Relaxed structures: InGa5B2P8

A uniaxial stress strained InGa5B2P8 along [0001]. Positive strain is tensile. Indices refer to the conventional cell of the ordered crystal (R3m). The atoms and the rest of the lattice relaxed, so that the only stress is the imposed one.

InGa5B2P8 (R3m), -1.6% uniaxial strain along [0001], relaxed in r2SCAN (VASP):
{"group": "R3m", "cell": {"a": 3.754, "c": 72.979}, "sites": [["B", "3a", 0, 0, 0.6227], ["B", "3a", 0, 0, 0.7496], ["Ga", "3a", 0, 0, 0.1229], ["Ga", "3a", 0, 0, 0.2516], ["Ga", "3a", 0, 0, 0.3784], ["Ga", "3a", 0, 0, 0.4991], ["Ga", "3a", 0, 0, 0.8753], ["In", "3a", 0, 0, 0.9986], ["P", "3a", 0, 0, 0.091], ["P", "3a", 0, 0, 0.2198], ["P", "3a", 0, 0, 0.3469], ["P", "3a", 0, 0, 0.4673], ["P", "3a", 0, 0, 0.5961], ["P", "3a", 0, 0, 0.723], ["P", "3a", 0, 0, 0.8435], ["P", "3a", 0, 0, 0.9642]]}

InGa5B2P8 (R3m), -1.6% uniaxial strain along [0001], relaxed in PBEsol (Quantum ESPRESSO):
{"group": "R3m", "cell": {"a": 3.735, "c": 72.833}, "sites": [["B", "3a", 0, 0, 0.2504], ["B", "3a", 0, 0, 0.3771], ["Ga", "3a", 0, 0, 0.1246], ["Ga", "3a", 0, 0, 0.501], ["Ga", "3a", 0, 0, 0.6216], ["Ga", "3a", 0, 0, 0.7483], ["Ga", "3a", 0, 0, 0.8773], ["In", "3a", 0, 0, 0.0016], ["P", "3a", 0, 0, 0.036], ["P", "3a", 0, 0, 0.1564], ["P", "3a", 0, 0, 0.277], ["P", "3a", 0, 0, 0.4037], ["P", "3a", 0, 0, 0.5328], ["P", "3a", 0, 0, 0.6531], ["P", "3a", 0, 0, 0.7801], ["P", "3a", 0, 0, 0.9092]]}

InGa5B2P8 (R3m), -0.8% uniaxial strain along [0001], relaxed in r2SCAN (VASP):
{"group": "R3m", "cell": {"a": 3.747, "c": 73.572}, "sites": [["B", "3a", 0, 0, 0.2505], ["B", "3a", 0, 0, 0.3773], ["Ga", "3a", 0, 0, 0.1247], ["Ga", "3a", 0, 0, 0.501], ["Ga", "3a", 0, 0, 0.6216], ["Ga", "3a", 0, 0, 0.7485], ["Ga", "3a", 0, 0, 0.8772], ["In", "3a", 0, 0, 0.0015], ["P", "3a", 0, 0, 0.0358], ["P", "3a", 0, 0, 0.1564], ["P", "3a", 0, 0, 0.277], ["P", "3a", 0, 0, 0.4038], ["P", "3a", 0, 0, 0.5326], ["P", "3a", 0, 0, 0.653], ["P", "3a", 0, 0, 0.7801], ["P", "3a", 0, 0, 0.909]]}

InGa5B2P8 (R3m), -0.8% uniaxial strain along [0001], relaxed in PBEsol (Quantum ESPRESSO):
{"group": "R3m", "cell": {"a": 3.728, "c": 73.425}, "sites": [["B", "3a", 0, 0, 0.6229], ["B", "3a", 0, 0, 0.7496], ["Ga", "3a", 0, 0, 0.1226], ["Ga", "3a", 0, 0, 0.2516], ["Ga", "3a", 0, 0, 0.3783], ["Ga", "3a", 0, 0, 0.499], ["Ga", "3a", 0, 0, 0.8753], ["In", "3a", 0, 0, 0.9983], ["P", "3a", 0, 0, 0.0908], ["P", "3a", 0, 0, 0.22], ["P", "3a", 0, 0, 0.3469], ["P", "3a", 0, 0, 0.4673], ["P", "3a", 0, 0, 0.5964], ["P", "3a", 0, 0, 0.7231], ["P", "3a", 0, 0, 0.8437], ["P", "3a", 0, 0, 0.9641]]}

InGa5B2P8 (R3m), +0.8% uniaxial strain along [0001], relaxed in r2SCAN (VASP):
{"group": "R3m", "cell": {"a": 3.735, "c": 74.759}, "sites": [["B", "3a", 0, 0, 0.2506], ["B", "3a", 0, 0, 0.3774], ["Ga", "3a", 0, 0, 0.1248], ["Ga", "3a", 0, 0, 0.5011], ["Ga", "3a", 0, 0, 0.6217], ["Ga", "3a", 0, 0, 0.7485], ["Ga", "3a", 0, 0, 0.8774], ["In", "3a", 0, 0, 0.0016], ["P", "3a", 0, 0, 0.0358], ["P", "3a", 0, 0, 0.1562], ["P", "3a", 0, 0, 0.2769], ["P", "3a", 0, 0, 0.4036], ["P", "3a", 0, 0, 0.5326], ["P", "3a", 0, 0, 0.6529], ["P", "3a", 0, 0, 0.7799], ["P", "3a", 0, 0, 0.909]]}

InGa5B2P8 (R3m), +0.8% uniaxial strain along [0001], relaxed in PBEsol (Quantum ESPRESSO):
{"group": "R3m", "cell": {"a": 3.715, "c": 74.609}, "sites": [["B", "3a", 0, 0, 0.2505], ["B", "3a", 0, 0, 0.3772], ["Ga", "3a", 0, 0, 0.1248], ["Ga", "3a", 0, 0, 0.5012], ["Ga", "3a", 0, 0, 0.6218], ["Ga", "3a", 0, 0, 0.7484], ["Ga", "3a", 0, 0, 0.8776], ["In", "3a", 0, 0, 0.0018], ["P", "3a", 0, 0, 0.0358], ["P", "3a", 0, 0, 0.1562], ["P", "3a", 0, 0, 0.2768], ["P", "3a", 0, 0, 0.4034], ["P", "3a", 0, 0, 0.5326], ["P", "3a", 0, 0, 0.6529], ["P", "3a", 0, 0, 0.7798], ["P", "3a", 0, 0, 0.9092]]}

InGa5B2P8 (R3m), +1.6% uniaxial strain along [0001], relaxed in r2SCAN (VASP):
{"group": "R3m", "cell": {"a": 3.729, "c": 75.352}, "sites": [["B", "3a", 0, 0, 0.6226], ["B", "3a", 0, 0, 0.7493], ["Ga", "3a", 0, 0, 0.1226], ["Ga", "3a", 0, 0, 0.2515], ["Ga", "3a", 0, 0, 0.3782], ["Ga", "3a", 0, 0, 0.4989], ["Ga", "3a", 0, 0, 0.8752], ["In", "3a", 0, 0, 0.9984], ["P", "3a", 0, 0, 0.091], ["P", "3a", 0, 0, 0.2201], ["P", "3a", 0, 0, 0.3471], ["P", "3a", 0, 0, 0.4675], ["P", "3a", 0, 0, 0.5964], ["P", "3a", 0, 0, 0.7232], ["P", "3a", 0, 0, 0.8438], ["P", "3a", 0, 0, 0.9642]]}

InGa5B2P8 (R3m), +1.6% uniaxial strain along [0001], relaxed in PBEsol (Quantum ESPRESSO):
{"group": "R3m", "cell": {"a": 3.709, "c": 75.202}, "sites": [["B", "3a", 0, 0, 0.6228], ["B", "3a", 0, 0, 0.7494], ["Ga", "3a", 0, 0, 0.1224], ["Ga", "3a", 0, 0, 0.2516], ["Ga", "3a", 0, 0, 0.3782], ["Ga", "3a", 0, 0, 0.4988], ["Ga", "3a", 0, 0, 0.8752], ["In", "3a", 0, 0, 0.9982], ["P", "3a", 0, 0, 0.0908], ["P", "3a", 0, 0, 0.2203], ["P", "3a", 0, 0, 0.3471], ["P", "3a", 0, 0, 0.4674], ["P", "3a", 0, 0, 0.5967], ["P", "3a", 0, 0, 0.7232], ["P", "3a", 0, 0, 0.8438], ["P", "3a", 0, 0, 0.9642]]}

InGa5B2P8 (R3m), +1.6% uniaxial strain along [0001], other dimensions held, relaxed in r2SCAN (VASP):
{"group": "R3m", "cell": {"a": 3.74, "c": 75.352}, "sites": [["B", "3a", 0, 0, 0.6226], ["B", "3a", 0, 0, 0.7493], ["Ga", "3a", 0, 0, 0.1226], ["Ga", "3a", 0, 0, 0.2515], ["Ga", "3a", 0, 0, 0.3782], ["Ga", "3a", 0, 0, 0.4989], ["Ga", "3a", 0, 0, 0.8753], ["In", "3a", 0, 0, 0.9984], ["P", "3a", 0, 0, 0.091], ["P", "3a", 0, 0, 0.2201], ["P", "3a", 0, 0, 0.3471], ["P", "3a", 0, 0, 0.4675], ["P", "3a", 0, 0, 0.5964], ["P", "3a", 0, 0, 0.7231], ["P", "3a", 0, 0, 0.8438], ["P", "3a", 0, 0, 0.9642]]}

InGa5B2P8 (R3m), +1.6% uniaxial strain along [0001], other dimensions held, relaxed in PBEsol (Quantum ESPRESSO):
{"group": "R3m", "cell": {"a": 3.722, "c": 75.202}, "sites": [["B", "3a", 0, 0, 0.2506], ["B", "3a", 0, 0, 0.3772], ["Ga", "3a", 0, 0, 0.1248], ["Ga", "3a", 0, 0, 0.5012], ["Ga", "3a", 0, 0, 0.6218], ["Ga", "3a", 0, 0, 0.7484], ["Ga", "3a", 0, 0, 0.8776], ["In", "3a", 0, 0, 0.0018], ["P", "3a", 0, 0, 0.0358], ["P", "3a", 0, 0, 0.1562], ["P", "3a", 0, 0, 0.2768], ["P", "3a", 0, 0, 0.4034], ["P", "3a", 0, 0, 0.5326], ["P", "3a", 0, 0, 0.6529], ["P", "3a", 0, 0, 0.7798], ["P", "3a", 0, 0, 0.9092]]}
